Relaxed structures: Rb2PbTe2

In Rb2PbTe2, one Pb atom in 6 was replaced by In or Sn. All runs used one cell of 30 atoms, in which the atoms and the lattice relaxed.

Rb2PbTe2 (Ibam), relaxed in r2SCAN+rVV10:
{"group": "Ibam", "cell": {"a": 8.076, "b": 14.855, "c": 7.594}, "sites": [["Pb", "4a", 0, 0, 0.25], ["Rb", "8j", 0.1725, 0.3583, 0], ["Te", "8j", 0.2236, 0.1159, 0]]}

In substituting for Pb in Rb2PbTe2 (Ibam), 1 in 6, spin-polarized, relaxed in HSE06:
{"group": "C2", "cell": {"a": 11.342, "b": 14.753, "c": 17.482, "beta": 103.75}, "sites": [["In", "2a", 0, 0.9152, 0], ["Pb", "2b", 0, 0.4189, 0.5], ["Pb", "4c", 0.1641, 0.4167, 0.3329], ["Pb", "4c", 0.168, 0.9159, 0.834], ["Rb", "4c", 0.0169, 0.5574, 0.1351], ["Rb", "4c", 0.0252, 0.7743, 0.6366], ["Rb", "4c", 0.136, 0.0588, 0.1912], ["Rb", "4c", 0.1495, 0.2757, 0.6998], ["Rb", "4c", 0.187, 0.0597, 0.4678], ["Rb", "4c", 0.1955, 0.2743, 0.9715], ["Te", "4c", 0.0603, 0.8037, 0.1499], ["Te", "4c", 0.0686, 0.5289, 0.6602], ["Te", "4c", 0.0983, 0.3056, 0.1746], ["Te", "4c", 0.1053, 0.0296, 0.6771], ["Te", "4c", 0.2216, 0.0268, 0.9905], ["Te", "4c", 0.2307, 0.3055, 0.4922]]}

In substituting for Pb in Rb2PbTe2 (Ibam), 1 in 6, spin-polarized, relaxed in PBEsol:
{"group": "C2", "cell": {"a": 11.085, "b": 14.654, "c": 17.143, "beta": 104.33}, "sites": [["In", "2a", 0, 0.9156, 0], ["Pb", "2b", 0, 0.4183, 0.5], ["Pb", "4c", 0.164, 0.4165, 0.3331], ["Pb", "4c", 0.1687, 0.9162, 0.8336], ["Rb", "4c", 0.0218, 0.5567, 0.137], ["Rb", "4c", 0.0301, 0.7747, 0.6393], ["Rb", "4c", 0.1313, 0.0583, 0.1896], ["Rb", "4c", 0.1459, 0.2765, 0.6979], ["Rb", "4c", 0.1917, 0.059, 0.4706], ["Rb", "4c", 0.2004, 0.2749, 0.9744], ["Te", "4c", 0.0601, 0.8018, 0.1502], ["Te", "4c", 0.0704, 0.5307, 0.6607], ["Te", "4c", 0.0962, 0.3032, 0.1738], ["Te", "4c", 0.1042, 0.0322, 0.6761], ["Te", "4c", 0.2225, 0.0291, 0.9911], ["Te", "4c", 0.233, 0.3032, 0.493]]}

In substituting for Pb in Rb2PbTe2 (Ibam), 1 in 6, spin-polarized, relaxed in r2SCAN:
{"group": "C2", "cell": {"a": 11.183, "b": 14.955, "c": 17.369, "beta": 105.23}, "sites": [["In", "2a", 0, 0.9156, 0], ["Pb", "2b", 0, 0.418, 0.5], ["Pb", "4c", 0.1645, 0.4169, 0.333], ["Pb", "4c", 0.1681, 0.9161, 0.8339], ["Rb", "4c", 0.0256, 0.5576, 0.1385], ["Rb", "4c", 0.0328, 0.7742, 0.6408], ["Rb", "4c", 0.1295, 0.0588, 0.1885], ["Rb", "4c", 0.1424, 0.276, 0.6962], ["Rb", "4c", 0.1946, 0.0596, 0.472], ["Rb", "4c", 0.2025, 0.2738, 0.9753], ["Te", "4c", 0.0597, 0.802, 0.1498], ["Te", "4c", 0.0685, 0.5309, 0.6596], ["Te", "4c", 0.0985, 0.3032, 0.1748], ["Te", "4c", 0.1053, 0.0324, 0.677], ["Te", "4c", 0.2223, 0.0286, 0.9907], ["Te", "4c", 0.2317, 0.3032, 0.4921]]}

In substituting for Pb in Rb2PbTe2 (Ibam), 1 in 6, spin-polarized, relaxed in r2SCAN+rVV10:
{"group": "C2", "cell": {"a": 11.008, "b": 14.894, "c": 17.164, "beta": 105.75}, "sites": [["In", "2a", 0, 0.9158, 0], ["Pb", "2b", 0, 0.4176, 0.5], ["Pb", "4c", 0.1652, 0.4167, 0.3331], ["Pb", "4c", 0.1677, 0.9163, 0.8338], ["Rb", "4c", 0.0298, 0.5577, 0.1397], ["Rb", "4c", 0.0354, 0.7744, 0.6428], ["Rb", "4c", 0.1278, 0.0587, 0.1877], ["Rb", "4c", 0.1388, 0.2762, 0.6947], ["Rb", "4c", 0.1983, 0.0594, 0.4739], ["Rb", "4c", 0.2047, 0.2737, 0.9768], ["Te", "4c", 0.0612, 0.8006, 0.1502], ["Te", "4c", 0.0685, 0.5326, 0.66], ["Te", "4c", 0.0982, 0.3013, 0.1743], ["Te", "4c", 0.104, 0.0343, 0.6765], ["Te", "4c", 0.2236, 0.0301, 0.9914], ["Te", "4c", 0.2328, 0.3013, 0.4926]]}

Sn substituting for Pb in Rb2PbTe2 (Ibam), 1 in 6, relaxed in HSE06:
{"group": "C2", "cell": {"a": 11.472, "b": 14.72, "c": 17.427, "beta": 103.74}, "sites": [["Pb", "2b", 0, 0.4166, 0.5], ["Pb", "4c", 0.1654, 0.4176, 0.3332], ["Pb", "4c", 0.1682, 0.9149, 0.8335], ["Rb", "4c", 0.0203, 0.5583, 0.1348], ["Rb", "4c", 0.0237, 0.7742, 0.6358], ["Rb", "4c", 0.1413, 0.059, 0.1951], ["Rb", "4c", 0.1476, 0.2748, 0.6993], ["Rb", "4c", 0.1874, 0.0595, 0.4683], ["Rb", "4c", 0.1912, 0.2737, 0.9703], ["Sn", "2a", 0, 0.9195, 0], ["Te", "4c", 0.0626, 0.8053, 0.1511], ["Te", "4c", 0.0672, 0.5282, 0.6583], ["Te", "4c", 0.0988, 0.305, 0.1761], ["Te", "4c", 0.1031, 0.0288, 0.6766], ["Te", "4c", 0.232, 0.3056, 0.4912], ["Te", "4c", 0.2324, 0.027, 0.9886]]}

Sn substituting for Pb in Rb2PbTe2 (Ibam), 1 in 6, relaxed in PBEsol:
{"group": "C2", "cell": {"a": 11.167, "b": 14.598, "c": 17.16, "beta": 103.8}, "sites": [["Pb", "2b", 0, 0.4172, 0.5], ["Pb", "4c", 0.1655, 0.4167, 0.3332], ["Pb", "4c", 0.168, 0.9163, 0.8332], ["Rb", "4c", 0.0231, 0.5575, 0.1369], ["Rb", "4c", 0.0261, 0.7753, 0.6376], ["Rb", "4c", 0.1379, 0.0581, 0.1938], ["Rb", "4c", 0.1441, 0.2758, 0.697], ["Rb", "4c", 0.1912, 0.0583, 0.4705], ["Rb", "4c", 0.1948, 0.2751, 0.9722], ["Sn", "2a", 0, 0.917, 0], ["Te", "4c", 0.0632, 0.8029, 0.1547], ["Te", "4c", 0.0681, 0.5305, 0.6592], ["Te", "4c", 0.0978, 0.3029, 0.1746], ["Te", "4c", 0.1015, 0.031, 0.6752], ["Te", "4c", 0.23, 0.0296, 0.9907], ["Te", "4c", 0.2328, 0.3031, 0.492]]}

Sn substituting for Pb in Rb2PbTe2 (Ibam), 1 in 6, relaxed in r2SCAN:
{"group": "C2", "cell": {"a": 11.279, "b": 14.933, "c": 17.337, "beta": 105.18}, "sites": [["Pb", "2b", 0, 0.4167, 0.5], ["Pb", "4c", 0.1652, 0.4173, 0.3333], ["Pb", "4c", 0.1683, 0.9155, 0.8332], ["Rb", "4c", 0.0274, 0.558, 0.1388], ["Rb", "4c", 0.0311, 0.7745, 0.6397], ["Rb", "4c", 0.1334, 0.0587, 0.1911], ["Rb", "4c", 0.1406, 0.2753, 0.6956], ["Rb", "4c", 0.1949, 0.0592, 0.4721], ["Rb", "4c", 0.1989, 0.274, 0.9743], ["Sn", "2a", 0, 0.9183, 0], ["Te", "4c", 0.0617, 0.8025, 0.152], ["Te", "4c", 0.0674, 0.5307, 0.6584], ["Te", "4c", 0.0988, 0.3025, 0.1758], ["Te", "4c", 0.1035, 0.0316, 0.6764], ["Te", "4c", 0.231, 0.0296, 0.9889], ["Te", "4c", 0.2318, 0.303, 0.4913]]}

Sn substituting for Pb in Rb2PbTe2 (Ibam), 1 in 6, relaxed in r2SCAN+rVV10:
{"group": "C2", "cell": {"a": 11.246, "b": 14.838, "c": 16.993, "beta": 106.04}, "sites": [["Pb", "2b", 0, 0.4152, 0.5], ["Pb", "4c", 0.1651, 0.419, 0.3338], ["Pb", "4c", 0.1688, 0.9135, 0.8329], ["Rb", "4c", 0.0313, 0.5576, 0.1404], ["Rb", "4c", 0.0356, 0.7751, 0.6414], ["Rb", "4c", 0.1303, 0.0577, 0.1893], ["Rb", "4c", 0.1396, 0.2766, 0.6958], ["Rb", "4c", 0.1971, 0.0597, 0.4726], ["Rb", "4c", 0.2009, 0.2728, 0.976], ["Sn", "2a", 0, 0.9214, 0], ["Te", "4c", 0.0628, 0.8013, 0.1482], ["Te", "4c", 0.0697, 0.5324, 0.6582], ["Te", "4c", 0.0973, 0.3002, 0.1769], ["Te", "4c", 0.1034, 0.0341, 0.6769], ["Te", "4c", 0.235, 0.3023, 0.4922], ["Te", "4c", 0.2381, 0.0295, 0.9877]]}
